Relaxed structures: IrCo2NiAl4

The amount of Cu in IrCo2NiAl4 was varied, by putting it in place of one Co atom (site 1 of 2) in cells of 32 and 16 atoms. In each cell the atoms and the lattice relaxed.

Cu substituting for Co (site 1 of 2) in IrCo2NiAl4 (Pmmm), 12.5% Cu, spin-polarized, relaxed in PBEsol (VASP):
{"group": "Fmmm", "cell": {"a": 11.515, "b": 11.573, "c": 11.599}, "sites": [["Al", "32p", 0.1221, 0.119, 0.1243], ["Al", "32p", 0.123, 0.1205, 0.3729], ["Co", "4a", 0, 0, 0], ["Co", "8d", 0.25, 0, 0.25], ["Co", "8g", 0.2496, 0, 0.5], ["Co", "8i", 0, 0, 0.248], ["Cu", "4b", 0, 0, 0.5], ["Ir", "8e", 0.25, 0.25, 0], ["Ir", "8f", 0.25, 0.25, 0.25], ["Ni", "8c", 0, 0.25, 0.25], ["Ni", "8h", 0, 0.2482, 0]]}

Cu substituting for Co (site 1 of 2) in IrCo2NiAl4 (Pmmm), 25% Cu, spin-polarized, relaxed in PBEsol (VASP):
{"group": "Cmmm", "cell": {"a": 5.8, "b": 11.642, "c": 5.766}, "sites": [["Al", "16r", 0.2453, 0.1234, 0.2409], ["Co", "2a", 0, 0, 0], ["Co", "4i", 0, 0.2493, 0], ["Cu", "2b", 0, 0.5, 0], ["Ir", "4j", 0, 0.2529, 0.5], ["Ni", "2c", 0, 0.5, 0.5], ["Ni", "2d", 0, 0, 0.5]]}
